RbNa2Mn2F7 (I4/mmm)

The starting structure is that of RbK2Mn2F7 (I4/mmm), with K replaced by Na.

Method
VASP relaxed the atoms and the lattice in PBE+U, with PBE PAW potentials (F, Na_pv, Mn_pv, Rb_sv), a 520 eV cutoff, Gaussian smearing of 0.05 eV, U = 3.9 eV on Mn d and 4×4×4 k-points along the computed cell's own vectors. r2SCAN was run once at that geometry, with no U, from the same starting spins. The spins are collinear and spin–orbit coupling is left out, so no moment has an orbital part. An atom's moment is the part within a sphere round it, so the atoms' moments needn't add up to the cell's. In a test, such moments on V to Ni lay typically 0.2 to 0.4 μB from measured ordered moments. In a test, a search of spin orders like the one below ended with antiparallel spins for three in four known antiferromagnets, and with parallel ones for seven in eight ferromagnets.

Computing times, on virtual CPUs of a shared server
Method | k-points | Work | Runs | Total CPU time
PBE+U (VASP) | 4×4×4 | 1 cell of 24 atoms, relaxed | 7 | 4.9 h
r2SCAN (VASP) | 4×4×4 | 1 cell of 24 atoms, fixed geometry | 1 | 2.2 h
A total includes any relaxation, mostly from another method's geometry, and further runs for band edges, spin states, other properties or references, whose cells and meshes can differ.

A machine-learned potential finds that the relaxed structure, once disturbed, distorts and gains about 22 meV per atom or more. The PBE+U formation energy is against the pure elements, each relaxed by the same method but with no U on Mn. It includes the fitted corrections of Wang et al. (2021) that the Materials Project uses: −0.462 eV for each F and −1.668 eV for each Mn. In a test on known compounds, such values lay typically 0.05 eV per atom from measured enthalpies, and over 0.18 in one case of ten. It doesn't show whether the crystal is stable against other compounds.

Results
Net spin moment of the 24-atom cell: PBE+U gives 0.00 μB, r2SCAN gives 0.00 μB
Formation energy: PBE+U gives −2.947 eV/atom
Volume: PBE+U gives 15.47 Å³ per atom

In PBE+U the state given has antiparallel spins that cancel, and a gap at the computed k-points. Its spins started with sizes of 5 μB on Mn. The cell was doubled to hold this order. The crystal was first relaxed from a start with parallel spins, and two other patterns of signs were then tried at that geometry. The lower lay 18 meV per atom of Mn below the first state, so it was relaxed in its turn and is the one given. The first had parallel spins, with a net moment of 20.00 μB for this cell. An order that wasn't tried may lie lower. The relaxation kept the symmetry of the atoms and their starting spins. Any distortions of under 0.02 Å were then averaged out.

Structure
The crystal is tetragonal (I4/mmm). Its 24-atom cell in extended XYZ format, in Å:
24
Lattice="4.2545 4.2545 0 -4.2545 4.2545 0 -2.1272 2.1272 10.2555" pbc="T T T"
F -2.127 8.509 8.056
F -4.254 6.382 8.056
F 0 4.254 4.252
F -2.127 6.382 6.004
F 0 0 0
F 2.127 4.254 2.2
F 0 2.127 2.2
F -2.127 4.254 8.056
F 0 6.382 8.056
F -4.254 4.254 4.252
F -2.127 2.127 6.004
F 0 4.254 0
F -2.127 4.254 2.2
F 0 6.382 2.2
Na 0 4.254 6.42
Na -2.127 6.382 3.836
Na -4.254 4.254 6.42
Na -2.127 2.127 3.836
Mn -2.127 6.382 8.062
Mn 0 4.254 2.194
Mn -2.127 2.127 8.062
Mn -4.254 4.254 2.194
Rb 2.127 2.127 0
Rb -2.127 2.127 0

Spin moments in μB, in the same order of atoms:
PBE+U: 0.00 0.00 −0.03 0.03 0.00 0.00 0.00 0.00 0.00 0.03 −0.03 0.00 0.00 0.00 0.00 0.00 0.00 0.00 4.65 −4.65 −4.65 4.65 0.00 0.00
r2SCAN: 0.00 0.00 −0.04 0.04 0.00 0.00 0.00 0.00 0.00 0.04 −0.04 0.00 0.00 0.00 0.00 0.00 0.00 0.00 4.58 −4.58 −4.58 4.58 0.00 0.00